Relaxed structures: Ti3Ni3Al2

The amount of Cu in Ti3Ni3Al2 was varied, by putting it in place of one Ni atom (site 2 of 3) in cells of 32 and 16 atoms. In each cell the atoms and the lattice relaxed.

Cu substituting for Ni (site 2 of 3) in Ti3Ni3Al2 (Pm), 16.7% Cu, relaxed in PBEsol:
16
Lattice="-3.6855 0 4.8157 -1.6197 -4.1804 -4.8649 1.6197 -4.1804 4.8649" pbc="T T T"
Al -2.568 -4.178 -1.797
Ti -1.08 -6.271 -0.606
Ti -1.041 -2.09 -0.537
Ti -4.34 -4.208 0.577
Ni -1.673 -4.177 0.644
Al -2.634 -6.271 1.667
Al -2.601 -2.09 1.683
Cu 0.036 -6.271 1.832
Ni 0.036 -2.09 1.822
Ti -3.588 -4.189 3.048
Al -0.948 -4.183 3.068
Ni -2.173 -2.09 4.106
Ni -2.167 -6.271 4.153
Ti -2.72 -4.152 5.442
Ni -0.053 -4.183 5.509
Ti -1.969 -4.172 7.913
